Computed properties of GaFeTa2O8 (Cm)

GaFeTa2O8 was built from InTaO4 (C2/m) by replacing 50% of the In by Fe in an ordered pattern, then replacing Fe by Ga, then replacing In by Fe.

The geometry is from HSE06 (VASP, 520 eV cutoff) under symmetry constraints. Values from r2SCAN (VASP) and the machine-learned potential MACE-MPA-0 follow a separate relaxation.

Computing times, on virtual CPUs of a shared Intel Xeon server
Method | k-points | One run
HSE06 (VASP) | 3×3×2 | 20 min on 16 CPUs
r2SCAN (VASP) | 7×7×4 | 5 min on 16 CPUs
HSE06+BSE (VASP) | 6×6×4 | 76 min on 16 CPUs
MACE-MPA-0 | n/a | under 1 s on 1 CPU
One run is the wall time to compute the 12-atom cell from scratch, at fixed geometry with those k-points, plus any analysis of its bands, orbitals and charges, which differs between methods. Semilocal runs correct the energies, forces and stresses of HSE06 (VASP) for a coarse k-mesh, and a single run's time leaves them out. The time of a method with +BSE in its name includes its semilocal bands and screening, but not the run whose gap it borrows.

The HSE06 k-mesh is coarse, which can put its gap about 0.1 eV off. The spins were started parallel, and another order may lie lower.

data_GaFeTa2O8
_symmetry_space_group_name_H-M 'Cm'
_symmetry_Int_Tables_number 8
_cell_length_a 12.539
_cell_length_b 3.821
_cell_length_c 6.627
_cell_angle_alpha 90
_cell_angle_beta 107.57
_cell_angle_gamma 90
loop_
_atom_site_label
_atom_site_fract_x
_atom_site_fract_y
_atom_site_fract_z
O1 0.055 0 0.3684
O2 0.946 0 0.6308
O3 0.1386 0 0.0121
O4 0.8642 0 0.9905
O5 0.2544 0 0.6425
O6 0.7421 0 0.349
O7 0.3642 0 0.2997
O8 0.6346 0 0.7024
Ga1 0.195 0 0.3078
Fe1 0.8046 0 0.6933
Ta1 0.1052 0 0.7265
Ta2 0.8959 0 0.277

Property | HSE06 | r2SCAN | MACE-MPA-0
Band gap (eV) | 3.30 | 1.45 | n/a
Formation energy (eV/atom) | −2.522 | −2.599 | n/a
Spin moment per atom (μB) | 0.42 | 0.42 | n/a
Volume per atom (Å³) | 12.61 | 12.67 | 13.08
Bulk modulus (GPa) | n/a | n/a | 165

In HSE06 the conduction edge is mainly Fe d. In Quantum ESPRESSO, PBEsol gives a band gap of 0.62 eV (while in VASP it gives 0.43 eV). PBEsol in the program VASP disagrees on the band gap, giving 0.43 eV. Excitons were added by the Bethe-Salpeter equation (HSE06+BSE, in VASP), on r2SCAN bands moved rigidly to the gap of HSE06. In tests, such excitons' binding energies lay 10 to 90% above those of published calculations. The ions are held still. In a polar crystal their screening weakens the real binding, at times severalfold if it is well under 1 eV. In a magnet the binding energy is rough, and excitons that flip a spin are left out. The equation's k-mesh and limited bands can put its refractive index 5% off, or 10% near the absorption edge. HSE06's gap is often 1 to 3 eV too narrow in a wide-gap crystal, and about 1 eV in a thin film, which puts the excitons too low by as much, and an index up to 15% too high. In HSE06+BSE, the lowest direct exciton's binding energy is 1.06 eV, the lowest bright exciton's energy is 3.71 eV and the mean refractive index at 589 nm is 2.08. The binding energy counts from the smallest direct gap, and that exciton is dark or weak.

At 0 K, MACE-MPA-0 finds no imaginary vibration at the zone centre.